Relaxed structures: MgCuSnS4

One point defect at a time was put into MgCuSnS4: S vacancy (next to 1 Cu, 2 Mg and 1 Sn); S-on-Cu antisite. The perfect cell has 28 atoms. Its lattice was held, and the atoms relaxed.

MgCuSnS4 (Imma), relaxed in r2SCAN:
{"group": "Imma", "cell": {"a": 7.235, "b": 7.449, "c": 10.312}, "sites": [["Cu", "4e", 0, 0.25, 0.6391], ["Mg", "4c", 0.25, 0.25, 0.25], ["S", "8h", 0, 0.0084, 0.2449], ["S", "8i", 0.2497, 0.25, 0.499], ["Sn", "4a", 0, 0, 0]]}

MgCuSnS4 (Imma), relaxed in PBEsol:
{"group": "Imma", "cell": {"a": 7.151, "b": 7.426, "c": 10.255}, "sites": [["Cu", "4e", 0, 0.25, 0.639], ["Mg", "4c", 0.25, 0.25, 0.25], ["S", "8h", 0, 0.0069, 0.2466], ["S", "8i", 0.2469, 0.25, 0.4989], ["Sn", "4a", 0, 0, 0]]}

A neutral S vacancy (next to 1 Cu, 2 Mg and 1 Sn) in MgCuSnS4 (Imma), 28-atom cell, relaxed in r2SCAN:
27
Lattice="-7.2353 0 0 0 -7.4491 0 0 0 10.3118" pbc="T T T"
Sn 0 -7.404 0.001
S -5.455 -1.892 0.033
S -1.781 -1.892 0.033
S -5.493 -5.492 0.05
S -1.743 -5.492 0.05
Cu -3.618 -5.473 1.407
Mg -5.252 -1.713 2.548
Mg -1.984 -1.713 2.548
S 0 -0.255 2.511
S -3.618 -7.362 2.624
S -3.618 -3.594 2.663
Cu 0 -6.199 4.126
S -5.429 -1.85 5.093
S -1.806 -1.85 5.093
Sn -3.618 -7.444 5.196
S -5.398 -5.598 5.197
S -1.837 -5.598 5.197
Sn -3.618 -3.677 5.19
Cu 0 -1.78 6.532
S 0 -3.815 7.555
S -3.618 -7.423 7.724
Mg -5.399 -5.624 7.748
Mg -1.836 -5.624 7.748
S -3.618 -3.82 7.687
S 0 -7.37 7.815
Cu -3.618 -1.908 8.89
Sn 0 -3.644 9.939

A neutral S vacancy (next to 1 Cu, 2 Mg and 1 Sn) in MgCuSnS4 (Imma), 28-atom cell, relaxed in PBEsol:
27
Lattice="-7.1507 0 0 0 -7.4258 0 0 0 10.2548" pbc="T T T"
S -5.407 -5.471 0.045
S -1.743 -5.471 0.045
S -5.368 -1.877 0.026
S -1.782 -1.877 0.026
Cu -3.575 -5.46 1.397
Mg -5.195 -1.726 2.532
Mg -1.956 -1.726 2.532
S 0 -0.247 2.505
S -3.575 -7.332 2.596
S -3.575 -3.6 2.642
Cu 0 -6.199 4.114
S -5.386 -1.84 5.064
S -1.765 -1.84 5.064
Sn -3.575 -7.42 5.166
S -5.349 -5.576 5.18
S -1.802 -5.576 5.18
Sn -3.575 -3.656 5.17
Cu 0 -1.777 6.496
S 0 -3.797 7.485
S -3.575 -7.415 7.696
S 0 -7.355 7.75
Mg -5.332 -5.608 7.713
Mg -1.819 -5.608 7.713
S -3.575 -3.795 7.668
Cu -3.575 -1.9 8.851
Sn 0 -3.626 9.879
Sn 0 -7.376 10.249

A neutral S-on-Cu antisite in MgCuSnS4 (Imma), 28-atom cell, relaxed in r2SCAN (doubtful: the cell, or its vacuum, may be too small for this result):
28
Lattice="-7.2353 0 0 0 -7.4491 0 0 0 10.3118" pbc="T T T"
S -5.412 -1.862 0.037
S -1.823 -1.862 0.037
S -3.618 -5.587 1.079
S 0 -7.402 2.443
S 0 -3.771 2.443
S -3.618 -2.96 2.7
Mg -5.776 -1.862 2.74
Mg -1.459 -1.862 2.74
S -3.618 -0.765 2.7
Cu 0 -5.587 3.775
S -5.325 -5.587 5.02
S -1.91 -5.587 5.02
Sn -3.618 -3.629 5.264
S -5.509 -1.862 5.287
S -1.727 -1.862 5.287
Sn -3.618 -0.096 5.264
Cu 0 -1.862 6.797
Mg -5.396 -5.587 7.58
Mg -1.84 -5.587 7.58
S -3.618 -7.36 7.717
S -3.618 -3.813 7.717
S 0 -7.298 7.816
S 0 -3.875 7.816
Cu -3.618 -1.862 8.856
S -5.324 -5.587 10.221
S -1.912 -5.587 10.221
Sn 0 -3.583 10.261
Sn 0 -0.142 10.261

A neutral S-on-Cu antisite in MgCuSnS4 (Imma), 28-atom cell, relaxed in PBEsol:
28
Lattice="-7.1507 0 0 0 -7.4258 0 0 0 10.2548" pbc="T T T"
S -5.297 -1.856 0.023
S -1.854 -1.856 0.023
S -3.575 -5.569 1.225
S 0 -3.706 2.462
S 0 -0.007 2.462
S -3.575 -3.407 2.647
Mg -5.505 -1.856 2.641
Mg -1.646 -1.856 2.641
S -3.575 -0.306 2.647
Cu 0 -5.569 3.678
S -5.351 -5.569 5.07
S -1.8 -5.569 5.07
Sn -3.575 -3.679 5.179
S -5.42 -1.856 5.192
S -1.731 -1.856 5.192
Sn -3.575 -0.034 5.179
Cu 0 -1.856 6.697
Mg -5.333 -5.569 7.581
Mg -1.818 -5.569 7.581
S -3.575 -7.345 7.668
S -3.575 -3.794 7.668
S 0 -7.307 7.783
S 0 -3.832 7.783
Cu -3.575 -1.856 8.765
S -5.267 -5.569 10.241
S -1.883 -5.569 10.241
Sn 0 -3.556 10.241
Sn 0 -0.157 10.241
